Relaxed structures: W2MoReSe8

Biaxial strain was applied to W2MoReSe8 in the (10-10) plane. Positive strain is tensile. The atoms and the rest of the lattice relaxed, so that the only stress is the imposed one.

W2MoReSe8 (P3m1), -0.75% biaxial strain in the (10-10) plane, spin-polarized, relaxed in PBE+D3(BJ) (GPAW):
{"group": "Cm", "cell": {"a": 5.676, "b": 3.246, "c": 25.19, "beta": 90.0}, "sites": [["Mo", "2a", 0.1664, 0.5, 0.3764], ["Re", "2a", 0.0001, 0, 0.6244], ["Se", "2a", 0.1675, 0.5, 0.1925], ["Se", "2a", 0.1675, 0.5, 0.0584], ["Se", "2a", 0.1677, 0.5, 0.5577], ["Se", "2a", 0.1677, 0.5, 0.6909], ["Se", "2a", 0.4991, 0.5, 0.8067], ["Se", "2a", 0.4991, 0.5, 0.941], ["Se", "2a", 0.4991, 0.5, 0.3098], ["Se", "2a", 0.4991, 0.5, 0.4431], ["W", "2a", 0.0002, 0, 0.1254], ["W", "2a", 0.1664, 0.5, 0.8738]]}

W2MoReSe8 (P3m1), -1.5% biaxial strain in the (10-10) plane, spin-polarized, relaxed in PBE+D3(BJ) (GPAW):
{"group": "Cm", "cell": {"a": 5.687, "b": 3.221, "c": 25.0, "beta": 90.0}, "sites": [["Mo", "2a", 0.1663, 0.5, 0.3762], ["Re", "2a", 0.0003, 0, 0.6244], ["Se", "2a", 0.1683, 0.5, 0.0578], ["Se", "2a", 0.1683, 0.5, 0.1931], ["Se", "2a", 0.1687, 0.5, 0.557], ["Se", "2a", 0.1687, 0.5, 0.6916], ["Se", "2a", 0.4982, 0.5, 0.8063], ["Se", "2a", 0.4982, 0.5, 0.9417], ["Se", "2a", 0.4982, 0.5, 0.309], ["Se", "2a", 0.4983, 0.5, 0.4434], ["W", "2a", 0.0003, 0, 0.1254], ["W", "2a", 0.1663, 0.5, 0.874]]}

W2MoReSe8 (P3m1), -2.25% biaxial strain in the (10-10) plane, spin-polarized, relaxed in PBE+D3(BJ) (GPAW):
{"group": "Cm", "cell": {"a": 5.701, "b": 3.197, "c": 24.81, "beta": 90.0}, "sites": [["Mo", "2a", 0.1662, 0.5, 0.3761], ["Re", "2a", 0.0004, 0, 0.6245], ["Se", "2a", 0.1691, 0.5, 0.0573], ["Se", "2a", 0.1691, 0.5, 0.1936], ["Se", "2a", 0.1697, 0.5, 0.5564], ["Se", "2a", 0.1698, 0.5, 0.6922], ["Se", "2a", 0.4972, 0.5, 0.8058], ["Se", "2a", 0.4973, 0.5, 0.9423], ["Se", "2a", 0.4974, 0.5, 0.3085], ["Se", "2a", 0.4974, 0.5, 0.4439], ["W", "2a", 0.0004, 0, 0.1254], ["W", "2a", 0.166, 0.5, 0.874]]}

W2MoReSe8 (P3m1), -2.25% biaxial strain in the (10-10) plane, other dimensions held, spin-polarized, relaxed in PBE+D3(BJ) (GPAW):
{"group": "Cm", "cell": {"a": 5.665, "b": 3.197, "c": 24.81, "beta": 90.0}, "sites": [["Mo", "2a", 0.1663, 0.5, 0.376], ["Re", "2a", 0.0004, 0, 0.6245], ["Se", "2a", 0.1685, 0.5, 0.1938], ["Se", "2a", 0.1685, 0.5, 0.0571], ["Se", "2a", 0.1691, 0.5, 0.5561], ["Se", "2a", 0.1692, 0.5, 0.6925], ["Se", "2a", 0.4979, 0.5, 0.9425], ["Se", "2a", 0.4979, 0.5, 0.8058], ["Se", "2a", 0.4979, 0.5, 0.3082], ["Se", "2a", 0.498, 0.5, 0.4439], ["W", "2a", 0.0002, 0, 0.1254], ["W", "2a", 0.1662, 0.5, 0.8742]]}
